Monoclinic Zr4O4Te3S from first principles

This crystal was modelled from ZrSeTe (Cmc21) by replacing Se by O, then replacing 25% of the Te by S in an ordered pattern.

The geometry is from r2SCAN+D3(BJ) (VASP, 520 eV cutoff) under symmetry constraints. Values from rev-vdW-DF2 (VASP) follow a separate relaxation.

Computing times, on virtual CPUs of a shared Intel Xeon server
Method | k-points | One run
r2SCAN+D3(BJ) (VASP) | 9×9×9 | 5 min on 16 CPUs
rev-vdW-DF2 (VASP) | 9×9×9 | 3.2 min on 16 CPUs
One run is the wall time to compute the 12-atom cell from scratch, at fixed geometry with those k-points, plus any analysis of its bands, orbitals and charges, which differs between methods.

The formation energy's elemental references include the S8 molecule. The density of states is a broadened average over interpolated bands, and can be 20% or more from the value at the Fermi level itself.

Formation energy (eV/atom): r2SCAN+D3(BJ) gives −2.316, rev-vdW-DF2 gives −2.187
Volume per atom (Å³): r2SCAN+D3(BJ) gives 18.84, rev-vdW-DF2 gives 18.94
Density of states within 0.4 eV of E_F (states/eV per atom): r2SCAN+D3(BJ) gives 0.19, rev-vdW-DF2 gives 0.25

It has no band gap in r2SCAN+D3(BJ), and the states at the Fermi level are mainly Zr d.

Its r2SCAN+D3(BJ) energy of mixing from ZrOTe and ZrOS in the P63mc structure is +26 meV/atom.

The crystal is monoclinic (Cm). Its primitive cell in POSCAR format:
Zr4O4Te3S
1.0
-1.8043 3.1251 0
5.4193 3.1288 0.0087
-1.8197 -3.134 -10.0154
O Zr S Te
4 4 1 3
Direct
0.711 0.2096 0.922
0.2083 0.7092 0.9167
0.4523 0.9451 0.4046
0.9546 0.459 0.4092
0.9741 0.8068 0.4483
0.479 0.3127 0.458
0.2363 0.4099 0.9727
0.7332 0.8952 0.9664
0.8178 0.6549 0.1355
0.3329 0.1652 0.1658
0.0789 0.2418 0.6579
0.5785 0.7477 0.6569